Relaxed structures: SrIr5Zn7

In SrIr5Zn7, one Zn atom in 14 (next to 4 Ir and 6 Zn) was replaced by Mg, Al or Ga. All runs used one cell of 26 atoms, in which the atoms and the lattice relaxed.

SrIr5Zn7 (C2), relaxed in HSE06:
{"group": "C2", "cell": {"a": 10.42, "b": 8.613, "c": 5.486, "beta": 121.75}, "sites": [["Ir", "2b", 0, 0.7583, 0.5], ["Ir", "4c", 0.2475, 0.2554, 0.9908], ["Ir", "4c", 0.2475, 0.2553, 0.5043], ["Sr", "2a", 0, 0.9999, 0], ["Zn", "2a", 0, 0.3356, 0], ["Zn", "2a", 0, 0.6647, 0], ["Zn", "2b", 0, 0.2362, 0.5], ["Zn", "4c", 0.1607, 0.5079, 0.6607], ["Zn", "4c", 0.2183, 0.0008, 0.7182]]}

SrIr5Zn7 (C2), relaxed in HISS:
{"group": "C2", "cell": {"a": 10.381, "b": 8.594, "c": 5.463, "beta": 121.74}, "sites": [["Ir", "2b", 0, 0.7562, 0.5], ["Ir", "4c", 0.2474, 0.2553, 0.991], ["Ir", "4c", 0.2474, 0.2552, 0.5037], ["Sr", "2a", 0, 0.0005, 0], ["Zn", "2a", 0, 0.3323, 0], ["Zn", "2a", 0, 0.6693, 0], ["Zn", "2b", 0, 0.2371, 0.5], ["Zn", "4c", 0.1615, 0.5076, 0.6615], ["Zn", "4c", 0.2194, 0.0008, 0.7192]]}

Mg substituting for Zn (next to 4 Ir and 6 Zn) in SrIr5Zn7 (C2), 1 in 14, relaxed in r2SCAN:
26
Lattice="-2.7498 -4.4362 -4.2789 -2.7498 -4.4362 4.2789 -8.2555 4.4399 4.2789" pbc="T T T"
Ir -4.157 -6.618 -2.09
Ir -6.845 -2.252 -2.09
Ir -4.156 -2.251 -2.093
Zn -8.249 -2.031 0.017
Zn -2.755 -1.962 0.016
Zn -5.511 -5.856 0.064
Zn -5.491 -3.014 0.064
Zn -8.266 -4.466 1.36
Zn -2.737 -4.405 1.36
Mg -8.254 0.003 1.953
Zn -2.751 0.001 2.035
Ir -11.004 -4.433 2.226
Ir -5.501 -4.435 2.216
Ir -9.598 -2.224 2.194
Ir -6.908 -2.228 2.191
Ir -4.097 -2.184 2.186
Ir -9.6 2.233 2.191
Ir -6.91 2.23 2.194
Zn -10.987 0.011 2.909
Zn -5.521 -0.006 2.909
Sr -8.22 -4.443 4.268
Sr -2.783 -4.427 4.268
Zn -5.498 -2.473 4.295
Zn -11.009 -2.4 4.296
Zn -8.241 -1.435 4.35
Zn -8.267 1.44 4.35

Mg substituting for Zn (next to 4 Ir and 6 Zn) in SrIr5Zn7 (C2), 1 in 14, relaxed in PBEsol:
26
Lattice="-2.7272 -4.4188 -4.2641 -2.7272 -4.4188 4.2641 -8.1883 4.423 4.2641" pbc="T T T"
Ir -4.12 -6.594 -2.085
Ir -6.793 -2.241 -2.085
Ir -4.118 -2.24 -2.086
Zn -8.181 -2.011 0.019
Zn -2.733 -1.925 0.02
Zn -5.466 -5.824 0.06
Zn -5.446 -3.012 0.06
Zn -8.195 -4.451 1.346
Zn -2.717 -4.385 1.346
Mg -8.187 0.003 1.925
Zn -2.729 0.001 2.014
Ir -10.914 -4.416 2.242
Ir -5.456 -4.418 2.23
Ir -9.521 -2.22 2.186
Ir -6.85 -2.223 2.184
Ir -4.067 -2.176 2.179
Ir -9.523 2.229 2.184
Ir -6.852 2.226 2.186
Zn -10.9 0.013 2.909
Zn -5.473 -0.007 2.909
Sr -8.156 -4.425 4.25
Sr -2.756 -4.41 4.25
Zn -5.452 -2.491 4.284
Zn -10.92 -2.401 4.283
Zn -8.173 -1.418 4.331
Zn -8.201 1.424 4.331

Mg substituting for Zn (next to 4 Ir and 6 Zn) in SrIr5Zn7 (C2), 1 in 14, relaxed in HSE06:
26
Lattice="-2.7473 -4.4527 -4.3127 -2.7473 -4.4527 4.3127 -8.2443 4.4542 4.3127" pbc="T T T"
Ir -4.159 -6.654 -2.106
Ir -6.832 -2.25 -2.106
Ir -4.158 -2.247 -2.108
Zn -2.743 -4.446 -1.429
Zn -8.239 -2.007 0.012
Zn -2.75 -1.954 0.012
Zn -5.503 -5.887 0.071
Zn -5.487 -3.018 0.071
Zn -8.254 -4.475 1.414
Zn -2.736 -4.429 1.414
Mg -8.244 0.001 1.988
Zn -2.748 0 2.049
Ir -10.991 -4.451 2.234
Ir -5.495 -4.452 2.226
Ir -9.582 -2.235 2.213
Ir -6.904 -2.238 2.209
Ir -4.085 -2.205 2.205
Ir -9.583 2.24 2.209
Ir -6.905 2.237 2.213
Zn -5.5 -0.006 2.884
Sr -8.215 -4.458 4.298
Sr -2.775 -4.446 4.298
Zn -5.493 -2.497 4.324
Zn -10.996 -2.443 4.325
Zn -8.235 -1.447 4.391
Zn -8.253 1.45 4.391

Mg substituting for Zn (next to 4 Ir and 6 Zn) in SrIr5Zn7 (C2), 1 in 14, relaxed in HISS:
26
Lattice="-2.7363 -4.4373 -4.3032 -2.7363 -4.4373 4.3032 -8.2109 4.4386 4.3032" pbc="T T T"
Ir -4.139 -6.631 -2.101
Ir -6.807 -2.243 -2.101
Ir -4.139 -2.239 -2.104
Zn -2.735 -4.431 -1.451
Zn -8.206 -2.009 0.014
Zn -2.739 -1.959 0.013
Zn -5.481 -5.874 0.068
Zn -5.465 -3 0.068
Zn -8.22 -4.459 1.449
Zn -2.726 -4.415 1.449
Mg -8.21 0.001 1.989
Zn -2.737 0 2.054
Ir -10.947 -4.436 2.207
Ir -5.473 -4.437 2.2
Ir -9.547 -2.226 2.209
Ir -6.873 -2.228 2.204
Ir -4.071 -2.198 2.199
Ir -9.548 2.23 2.204
Ir -6.874 2.228 2.209
Zn -5.474 -0.006 2.852
Sr -8.178 -4.443 4.294
Sr -2.768 -4.431 4.294
Zn -5.471 -2.478 4.316
Zn -10.951 -2.427 4.317
Zn -8.202 -1.45 4.377
Zn -8.219 1.452 4.377

Al substituting for Zn (next to 4 Ir and 6 Zn) in SrIr5Zn7 (C2), 1 in 14, relaxed in r2SCAN:
26
Lattice="-2.7549 -4.3889 -4.2824 -2.7549 -4.3889 4.2824 -8.2664 4.3899 4.2824" pbc="T T T"
Ir -4.17 -6.56 -2.1
Ir -6.851 -2.217 -2.1
Ir -4.165 -2.215 -2.099
Zn -2.804 -4.389 -1.368
Zn -2.755 -1.955 0.012
Zn -8.265 -1.935 0.002
Zn -5.507 -5.788 0.054
Zn -5.513 -2.989 0.054
Zn -8.273 -4.353 1.373
Al -8.266 0.001 2.044
Zn -2.755 0 2.009
Ir -11.021 -4.388 2.246
Ir -5.51 -4.389 2.211
Ir -4.1 -2.173 2.183
Ir -9.621 -2.113 2.181
Ir -6.907 -2.117 2.18
Ir -9.625 2.118 2.18
Ir -6.911 2.114 2.181
Zn -5.461 0.001 2.915
Sr -8.233 -4.388 4.272
Sr -2.787 -4.39 4.272
Zn -11.022 -2.452 4.284
Zn -5.511 -2.434 4.295
Zn -8.268 -1.405 4.37
Zn -8.264 1.406 4.37
Zn -11.014 -0.034 5.656

Al substituting for Zn (next to 4 Ir and 6 Zn) in SrIr5Zn7 (C2), 1 in 14, relaxed in PBEsol:
26
Lattice="-2.7323 -4.3726 -4.2688 -2.7323 -4.3726 4.2688 -8.1987 4.3737 4.2688" pbc="T T T"
Ir -4.133 -6.536 -2.094
Ir -6.797 -2.208 -2.094
Ir -4.129 -2.206 -2.095
Zn -2.781 -4.371 -1.352
Zn -8.198 -1.913 0.004
Zn -2.732 -1.919 0.012
Zn -5.464 -5.757 0.051
Zn -5.466 -2.988 0.051
Zn -8.207 -4.344 1.361
Al -8.198 0.001 2.021
Zn -2.733 0 1.987
Ir -5.465 -4.372 2.225
Ir -4.069 -2.166 2.174
Ir -9.542 -2.113 2.174
Ir -6.851 -2.119 2.173
Ir -9.546 2.12 2.173
Ir -6.854 2.115 2.174
Ir -10.931 -4.372 2.257
Zn -5.417 -0.001 2.917
Sr -8.17 -4.373 4.259
Sr -2.76 -4.371 4.259
Zn -10.931 -2.458 4.272
Zn -5.466 -2.453 4.281
Zn -8.198 -1.393 4.353
Zn -8.198 1.395 4.353
Zn -10.922 -0.027 5.63

Al substituting for Zn (next to 4 Ir and 6 Zn) in SrIr5Zn7 (C2), 1 in 14, relaxed in HSE06:
26
Lattice="-2.7527 -4.4008 -4.317 -2.7527 -4.4008 4.317 -8.2592 4.4014 4.317" pbc="T T T"
Ir -4.168 -6.592 -2.114
Ir -6.844 -2.209 -2.114
Ir -4.164 -2.202 -2.115
Zn -2.824 -4.399 -1.423
Zn -8.26 -1.911 -0.001
Zn -2.749 -1.948 0.013
Zn -5.499 -5.812 0.055
Zn -5.512 -2.99 0.055
Zn -8.273 -4.345 1.433
Zn -2.753 0 2.024
Al -8.259 0 2.069
Ir -5.506 -4.401 2.212
Ir -4.095 -2.198 2.202
Ir -9.615 -2.105 2.2
Ir -6.899 -2.114 2.196
Ir -9.619 2.115 2.196
Ir -6.903 2.106 2.2
Ir -11.012 -4.4 2.25
Zn -5.435 -0.002 2.894
Sr -8.227 -4.4 4.309
Sr -2.784 -4.402 4.309
Zn -11.01 -2.489 4.316
Zn -5.509 -2.452 4.33
Zn -8.265 -1.418 4.409
Zn -8.253 1.418 4.409
Zn -10.997 -0.055 5.75

Al substituting for Zn (next to 4 Ir and 6 Zn) in SrIr5Zn7 (C2), 1 in 14, relaxed in HISS:
26
Lattice="-2.7418 -4.3833 -4.3084 -2.7418 -4.3833 4.3084 -8.2286 4.3852 4.3084" pbc="T T T"
Ir -4.151 -6.57 -2.109
Ir -6.818 -2.196 -2.109
Ir -4.147 -2.189 -2.111
Zn -2.819 -4.382 -1.444
Zn -2.738 -1.95 0.014
Zn -8.23 -1.91 -0.002
Sr -0.033 0 -0.001
Zn -5.476 -5.795 0.05
Zn -5.493 -2.971 0.05
Zn -8.24 -4.325 1.463
Zn -2.743 0 2.029
Al -8.228 0.001 2.072
Ir -10.97 -4.382 2.228
Ir -5.484 -4.383 2.189
Ir -4.08 -2.193 2.198
Ir -9.578 -2.095 2.194
Ir -6.873 -2.104 2.191
Ir -9.583 2.107 2.191
Ir -6.878 2.098 2.194
Zn -5.408 0 2.864
Sr -8.194 -4.382 4.307
Zn -10.968 -2.471 4.307
Zn -5.489 -2.432 4.323
Zn -8.235 -1.419 4.397
Zn -8.221 1.421 4.397
Zn -10.957 -0.056 5.772

Ga substituting for Zn (next to 4 Ir and 6 Zn) in SrIr5Zn7 (C2), 1 in 14, relaxed in r2SCAN:
26
Lattice="-2.756 -4.3916 -4.2812 -2.756 -4.3916 4.2812 -8.2679 4.3916 4.2812" pbc="T T T"
Ir -4.173 -6.567 -2.099
Ir -6.851 -2.216 -2.099
Ir -4.168 -2.214 -2.1
Zn -2.837 -4.387 -1.357
Zn -8.267 -1.963 0
Zn -2.755 -1.948 0.011
Zn -5.511 -5.791 0.056
Zn -5.513 -2.992 0.056
Zn -8.277 -4.352 1.377
Ga -8.268 0 2.027
Zn -2.756 0 2.002
Ir -11.024 -4.392 2.233
Ir -5.512 -4.392 2.213
Ir -4.1 -2.178 2.182
Ir -9.628 -2.115 2.181
Ir -6.903 -2.118 2.18
Ir -9.632 2.118 2.18
Ir -6.907 2.115 2.181
Zn -5.431 -0.004 2.924
Sr -8.251 -4.391 4.275
Sr -2.773 -4.393 4.275
Zn -11.025 -2.429 4.281
Zn -5.513 -2.443 4.293
Zn -8.269 -1.412 4.367
Zn -8.267 1.412 4.367
Zn -11.015 -0.039 5.659

Ga substituting for Zn (next to 4 Ir and 6 Zn) in SrIr5Zn7 (C2), 1 in 14, relaxed in PBEsol:
26
Lattice="-2.7335 -4.3739 -4.268 -2.7335 -4.3739 4.268 -8.2008 4.3741 4.268" pbc="T T T"
Ir -4.137 -6.541 -2.094
Ir -6.797 -2.207 -2.094
Ir -4.132 -2.204 -2.095
Zn -2.809 -4.37 -1.343
Zn -8.2 -1.934 0.002
Zn -2.733 -1.914 0.012
Zn -5.468 -5.758 0.052
Zn -5.467 -2.989 0.052
Zn -8.209 -4.341 1.367
Ga -8.201 0 2.006
Zn -2.734 0 1.982
Ir -10.934 -4.374 2.246
Ir -5.467 -4.374 2.226
Ir -4.069 -2.17 2.173
Ir -9.551 -2.113 2.174
Ir -6.846 -2.117 2.173
Ir -9.555 2.117 2.173
Ir -6.85 2.114 2.174
Zn -5.392 -0.004 2.925
Sr -8.186 -4.373 4.262
Sr -2.748 -4.374 4.262
Zn -5.467 -2.46 4.28
Zn -10.935 -2.44 4.27
Zn -8.2 -1.398 4.349
Zn -8.202 1.398 4.349
Zn -10.926 -0.033 5.635

Ga substituting for Zn (next to 4 Ir and 6 Zn) in SrIr5Zn7 (C2), 1 in 14, relaxed in HSE06:
26
Lattice="-2.7542 -4.4055 -4.3149 -2.7542 -4.4055 4.3149 -8.261 4.4046 4.3149" pbc="T T T"
Ir -4.172 -6.6 -2.113
Ir -6.844 -2.211 -2.113
Ir -4.168 -2.204 -2.114
Zn -2.844 -4.4 -1.415
Zn -8.262 -1.934 -0.003
Zn -2.751 -1.944 0.011
Zn -5.506 -5.817 0.057
Zn -5.51 -2.994 0.057
Zn -8.276 -4.348 1.435
Zn -2.754 0 2.02
Ga -8.261 -0.001 2.057
Ir -11.016 -4.406 2.241
Ir -5.508 -4.406 2.214
Ir -4.094 -2.201 2.201
Ir -9.624 -2.114 2.199
Ir -6.896 -2.121 2.195
Ir -9.627 2.12 2.195
Ir -6.899 2.113 2.199
Zn -5.418 -0.006 2.9
Sr -8.243 -4.405 4.309
Sr -2.773 -4.407 4.309
Zn -11.015 -2.473 4.312
Zn -5.511 -2.462 4.326
Zn -8.265 -1.424 4.406
Zn -8.258 1.422 4.406
Zn -11.001 -0.059 5.749

Ga substituting for Zn (next to 4 Ir and 6 Zn) in SrIr5Zn7 (C2), 1 in 14, relaxed in HISS:
26
Lattice="-2.7434 -4.387 -4.3055 -2.7434 -4.387 4.3055 -8.2304 4.3871 4.3055" pbc="T T T"
Ir -4.155 -6.577 -2.108
Ir -6.818 -2.197 -2.108
Ir -4.151 -2.19 -2.11
Zn -2.842 -4.382 -1.435
Zn -8.232 -1.931 -0.004
Zn -2.739 -1.947 0.012
Sr -5.467 0.001 0.001
Sr -0.02 -0.001 0.001
Zn -5.482 -5.799 0.052
Zn -5.492 -2.975 0.052
Zn -8.244 -4.323 1.464
Zn -2.743 0 2.023
Ga -8.23 0 2.061
Ir -10.974 -4.387 2.22
Ir -5.487 -4.387 2.192
Ir -4.079 -2.197 2.196
Ir -9.588 -2.1 2.193
Ir -6.87 -2.109 2.189
Ir -9.591 2.109 2.189
Ir -6.873 2.101 2.193
Zn -5.389 -0.005 2.87
Zn -10.972 -2.456 4.302
Zn -5.491 -2.44 4.318
Zn -8.236 -1.424 4.394
Zn -8.225 1.424 4.394
Zn -10.96 -0.063 5.769
